Relaxed structures: PbZnTe2

Hydrostatic pressure was applied to PbZnTe2. The atoms and the lattice relaxed at each pressure.

PbZnTe2 (I4/mcm), unstable to distortion according to a learned potential, relaxed in PBEsol (GPAW):
{"group": "I4/mcm", "cell": {"a": 7.865, "c": 6.993}, "sites": [["Pb", "4a", 0, 0, 0.25], ["Te", "8h", 0.1821, 0.3179, 0.5], ["Zn", "4b", 0, 0.5, 0.25]]}

PbZnTe2 (I4/mcm), at 1 GPa, relaxed in PBEsol (GPAW):
{"group": "I4/mcm", "cell": {"a": 7.809, "c": 6.955}, "sites": [["Pb", "4a", 0, 0, 0.25], ["Te", "8h", 0.1832, 0.3168, 0.5], ["Zn", "4b", 0, 0.5, 0.25]]}

PbZnTe2 (I4/mcm), at 2 GPa, relaxed in PBEsol (GPAW):
{"group": "I4/mcm", "cell": {"a": 7.757, "c": 6.92}, "sites": [["Pb", "4a", 0, 0, 0.25], ["Te", "8h", 0.1841, 0.3159, 0.5], ["Zn", "4b", 0, 0.5, 0.25]]}

PbZnTe2 (I4/mcm), at 3 GPa, relaxed in PBEsol (GPAW):
{"group": "I4/mcm", "cell": {"a": 7.711, "c": 6.886}, "sites": [["Pb", "4a", 0, 0, 0.25], ["Te", "8h", 0.185, 0.315, 0.5], ["Zn", "4b", 0, 0.5, 0.25]]}

PbZnTe2 (I4/mcm), at 4 GPa, relaxed in PBEsol (GPAW):
{"group": "I4/mcm", "cell": {"a": 7.668, "c": 6.856}, "sites": [["Pb", "4a", 0, 0, 0.25], ["Te", "8h", 0.1857, 0.3143, 0.5], ["Zn", "4b", 0, 0.5, 0.25]]}
